Cubic Ti3Ga2N from first principles

The starting structure is a calculated one from the Alexandria database (agm005894135).

How was it computed?
The geometry is from r2SCAN (our DFT code, 500 eV cutoff) under symmetry constraints. Single-point runs followed with the hybrid HSE06 (our DFT code). Values from PBEsol (our DFT code) and the machine-learned potential PET-MAD-S 1.6 follow a separate relaxation.

Computing times, on virtual CPUs of a shared AMD EPYC server
Method | k-points | One run
r2SCAN (our DFT code) | 5×5×5 | 84 s on 1 CPU
r2SCAN (VASP) | 5×5×5 | not given
PBEsol (our DFT code) | 5×5×5 | 52 s on 1 CPU
r2SCAN+rVV10 (our DFT code) | 5×5×5 | 48 s on 1 CPU
HSE06 (our DFT code) | 5×5×5 | 94 s on 12 CPUs
PET-MAD-S 1.6 | n/a | under 1 s on 1 CPU
One run is the wall time to compute the 24-atom cell from scratch, at fixed geometry with those k-points, plus any analysis of its bands, orbitals and charges, which differs between methods.

HSE06 tends to make a metal's bands too wide and its moments too large, so a GGA is often nearer to measurement. The density of states is a broadened average over interpolated bands, and can be 20% or more from the value at the Fermi level itself.

Where are the atoms?
{"space_group": "P4132 (No. 213)", "abc_angstrom": [6.835, 6.835, 6.835], "angles": [90, 90, 90], "sites": [["N", "4a", 0.375, 0.375, 0.375], ["Ti", "12d", 0.125, 0.2098, 0.4598], ["Ga", "8c", 0.0708, 0.0708, 0.0708]]}

What does the calculation predict?
Formation energy (eV/atom): r2SCAN gives −1.024, PBEsol gives −1.028, PET-MAD-S 1.6 gives −0.992
Volume per atom (Å³): r2SCAN gives 13.30, PBEsol gives 13.03, PET-MAD-S 1.6 gives 13.34
Bulk modulus (GPa): PBEsol gives 172, PET-MAD-S 1.6 gives 128
Density of states within 0.4 eV of E_F (states/eV per atom): r2SCAN gives 0.68, HSE06 gives 0.48, PBEsol gives 0.69
Shear modulus (GPa): PBEsol gives 109, PET-MAD-S 1.6 gives 89
Debye temperature from elasticity (K): PBEsol gives 583, PET-MAD-S 1.6 gives 529
Highest phonon at Γ (cm⁻¹): PBEsol gives 563, PET-MAD-S 1.6 gives 531

It has no band gap in r2SCAN, and the states at the Fermi level are mainly Ti d. It has none in HSE06 either.

What is known of its stability?
At 0 K, PBEsol finds no imaginary vibration at the zone centre.